Relaxed structures: CdInAlO4

A uniaxial stress strained CdInAlO4 along [11-20]. Positive strain is tensile. Indices refer to the conventional cell of the ordered crystal (R3m). The atoms and the rest of the lattice relaxed, so that the only stress is the imposed one.

CdInAlO4 (R3m), -2% uniaxial strain along [11-20], relaxed in PBEsol (VASP):
{"group": "Cm", "cell": {"a": 5.798, "b": 3.254, "c": 9.258, "beta": 102.3}, "sites": [["Al", "2a", 0.2167, 0, 0.6475], ["Cd", "2a", 0.2774, 0.5, 0.3327], ["In", "2a", 0.4914, 0.5, 0.9715], ["O", "2a", 0.1428, 0, 0.4434], ["O", "2a", 0.2006, 0.5, 0.0945], ["O", "2a", 0.2834, 0, 0.8572], ["O", "2a", 0.3876, 0.5, 0.6532]]}

CdInAlO4 (R3m), -1% uniaxial strain along [11-20], relaxed in PBEsol (VASP):
{"group": "Cm", "cell": {"a": 5.775, "b": 3.287, "c": 9.23, "beta": 102.16}, "sites": [["Al", "2a", 0.2163, 0, 0.6476], ["Cd", "2a", 0.2777, 0.5, 0.3331], ["In", "2a", 0.4909, 0.5, 0.9715], ["O", "2a", 0.1452, 0, 0.443], ["O", "2a", 0.1992, 0.5, 0.0941], ["O", "2a", 0.2846, 0, 0.8574], ["O", "2a", 0.3861, 0.5, 0.6533]]}

CdInAlO4 (R3m), +1% uniaxial strain along [11-20], relaxed in PBEsol (VASP):
{"group": "Cm", "cell": {"a": 5.728, "b": 3.354, "c": 9.173, "beta": 101.9}, "sites": [["Al", "2a", 0.2154, 0, 0.6477], ["Cd", "2a", 0.2779, 0.5, 0.3339], ["In", "2a", 0.4901, 0.5, 0.9713], ["O", "2a", 0.1499, 0, 0.4424], ["O", "2a", 0.1968, 0.5, 0.0935], ["O", "2a", 0.2871, 0, 0.8579], ["O", "2a", 0.3827, 0.5, 0.6533]]}

CdInAlO4 (R3m), +2% uniaxial strain along [11-20], relaxed in PBEsol (VASP):
{"group": "Cm", "cell": {"a": 5.705, "b": 3.387, "c": 9.144, "beta": 101.77}, "sites": [["Al", "2a", 0.2148, 0, 0.6478], ["Cd", "2a", 0.2779, 0.5, 0.3344], ["In", "2a", 0.4898, 0.5, 0.9711], ["O", "2a", 0.1523, 0, 0.4421], ["O", "2a", 0.1958, 0.5, 0.0932], ["O", "2a", 0.2884, 0, 0.858], ["O", "2a", 0.381, 0.5, 0.6533]]}

CdInAlO4 (R3m), +2% uniaxial strain along [11-20], other dimensions held, relaxed in PBEsol (VASP):
{"group": "Cm", "cell": {"a": 5.751, "b": 3.387, "c": 9.202, "beta": 102.03}, "sites": [["Al", "2a", 0.2148, 0, 0.6478], ["Cd", "2a", 0.2766, 0.5, 0.3347], ["In", "2a", 0.4909, 0.5, 0.9711], ["O", "2a", 0.1499, 0, 0.4422], ["O", "2a", 0.1979, 0.5, 0.0931], ["O", "2a", 0.2881, 0, 0.858], ["O", "2a", 0.3818, 0.5, 0.6532]]}
